Relaxed structures: MgScZr2

Films of MgScZr2 with (110) faces were cut to different thicknesses. Each has the bulk's composition, and bare surfaces. Indices refer to the conventional cell of the ordered crystal (Pmm2). The in-plane lattice was held at the bulk's, and all atoms relaxed.

The (110) surface of MgScZr2 (Pmm2), 5.1 Å film, relaxed in r2SCAN:
8
Lattice="6.5447 0 0 0 5.4741 0 0 0 15.5703" pbc="T T F"
Mg 1.688 0.759 6.426
Zr 4.901 0.613 6.493
Sc 6.522 3.592 6.716
Zr 3.44 3.514 6.758
Zr 3.44 1.629 8.813
Sc 6.522 1.55 8.854
Mg 1.688 4.384 9.145
Zr 4.901 4.529 9.078

The (110) surface of MgScZr2 (Pmm2), 5.1 Å film, relaxed in PBEsol:
8
Lattice="6.4907 0 0 0 5.3764 0 0 0 15.5703" pbc="T T F"
Mg 1.673 0.764 6.423
Zr 4.867 0.632 6.536
Sc 6.477 3.523 6.701
Zr 3.398 3.459 6.757
Zr 3.398 1.592 8.813
Sc 6.477 1.528 8.869
Zr 4.867 4.418 9.034
Mg 1.673 4.287 9.148

The (110) surface of MgScZr2 (Pmm2), 7.7 Å film, relaxed in r2SCAN:
12
Lattice="6.5447 0 0 0 5.4741 0 0 0 18.1406" pbc="T T F"
Sc 0.032 3.543 6.443
Mg 1.672 0.769 6.489
Zr 4.833 0.729 6.58
Zr 3.472 3.503 6.631
Zr 3.382 1.604 9.07
Sc 6.477 1.604 9.07
Mg 1.714 4.341 9.07
Zr 4.973 4.341 9.07
Zr 3.472 5.178 11.51
Zr 4.833 2.478 11.56
Mg 1.672 2.438 11.651
Sc 0.032 5.138 11.698

The (110) surface of MgScZr2 (Pmm2), 7.7 Å film, relaxed in PBEsol:
12
Lattice="6.4907 0 0 0 5.3764 0 0 0 18.1406" pbc="T T F"
Mg 1.666 0.781 6.482
Sc 0.02 3.495 6.484
Zr 4.812 0.732 6.643
Zr 3.433 3.464 6.673
Zr 3.341 1.575 9.07
Sc 6.438 1.575 9.07
Mg 1.686 4.263 9.07
Zr 4.936 4.263 9.07
Zr 4.812 2.418 11.497
Zr 3.433 5.063 11.468
Mg 1.666 2.369 11.659
Sc 0.02 5.031 11.657

The (110) surface of MgScZr2 (Pmm2), 10.3 Å film, relaxed in r2SCAN:
16
Lattice="6.5447 0 0 0 5.4741 0 0 0 20.7109" pbc="T T F"
Sc 0.009 3.53 6.387
Mg 1.68 0.783 6.509
Zr 4.867 0.808 6.623
Zr 3.401 3.479 6.582
Zr 4.937 4.367 8.942
Sc 0.019 1.623 9.027
Mg 1.691 4.366 9.005
Zr 3.408 1.659 9.093
Zr 3.408 5.087 11.618
Mg 1.691 2.38 11.705
Sc 0.019 5.123 11.684
Zr 4.937 2.379 11.769
Zr 4.867 0.464 14.088
Zr 3.401 3.267 14.129
Mg 1.68 0.488 14.202
Sc 0.009 3.216 14.324

The (110) surface of MgScZr2 (Pmm2), 10.3 Å film, relaxed in PBEsol:
16
Lattice="6.4907 0 0 0 5.3764 0 0 0 20.7109" pbc="T T F"
Mg 1.673 0.777 6.517
Sc 0.002 3.474 6.461
Zr 4.836 0.768 6.693
Zr 3.377 3.437 6.662
Sc 0.017 1.575 9.039
Mg 1.667 4.274 9.042
Zr 4.907 4.265 8.995
Zr 3.368 1.605 9.102
Zr 3.368 5.02 11.609
Mg 1.667 2.352 11.669
Zr 4.907 2.36 11.715
Sc 0.017 5.051 11.672
Zr 4.836 0.481 14.018
Zr 3.377 3.188 14.048
Mg 1.673 0.472 14.194
Sc 0.002 3.152 14.25
